Computed properties of Ti9Zn3C2N (P-3m1)

This crystal was modelled from Ti3ZnN (Pm-3m) by replacing 66.7% of the N by C in an ordered pattern.

How was it computed?
We optimised the atoms and lattice with plane-wave r2SCAN in our DFT code, keeping the symmetry. We then ran the hybrid HSE06 (our DFT code) on the result. For comparison we relaxed it with PBEsol (Quantum ESPRESSO) and the machine-learned potential PET-MAD-S 1.6.

Computing times, on virtual CPUs of a shared Intel Xeon server
Method | k-points | One run
r2SCAN (our DFT code) | 6×6×5 | 2.4 min on 1 CPU
r2SCAN (VASP) | 6×6×5 | not given
PBEsol (Quantum ESPRESSO) | 6×6×5 | not given
r2SCAN+D3(BJ) (our DFT code) | 6×6×5 | 1.9 min on 1 CPU
HSE06 (our DFT code) | 6×6×5 | 3.2 min on 8 CPUs
HISS (our DFT code) | 6×6×5 | 3.2 min on 8 CPUs
PET-MAD-S 1.6 | n/a | under 1 s on 1 CPU
One run is the wall time to compute the 15-atom cell from scratch, at fixed geometry with those k-points, plus any analysis of its bands, orbitals and charges, which differs between methods.

The formation energy's elemental references include diamond-cubic C. HSE06 tends to make a metal's bands too wide and its moments too large, so a GGA is often nearer to measurement. The density of states is a broadened average over interpolated bands, and can be 20% or more from the value at the Fermi level itself.

Where are the atoms?
Trigonal, P-3m1 (No. 164), with a = 5.836 Å, c = 7.152 Å
C 2d (1/3, 2/3, 0.169)
N 1b (0, 0, 1/2)
Ti 3e (0, 1/2, 0), 6i (0.1660, 0.3321, 0.334)
Zn 1a (0, 0, 0), 2d (2/3, 1/3, 0.333)

What does the calculation predict?
Property | Method and value
Formation energy (eV/atom) | r2SCAN gives −0.730, PBEsol gives −0.697, PET-MAD-S 1.6 gives −0.696
Volume per atom (Å³) | r2SCAN gives 14.06, PBEsol gives 13.77, PET-MAD-S 1.6 gives 13.95
Bulk modulus (GPa) | PET-MAD-S 1.6 gives 157
Density of states within 0.4 eV of E_F (states/eV per atom) | r2SCAN gives 0.60, HSE06 gives 0.45, PBEsol gives 0.63

It has no band gap in r2SCAN, and the states at the Fermi level are mainly Ti d. It has none in HSE06 or HISS either.

What is known of its stability?
At 0 K, PET-MAD-S 1.6 finds it unstable, with imaginary vibration in a supercell of 60 atoms (down to 73i cm⁻¹).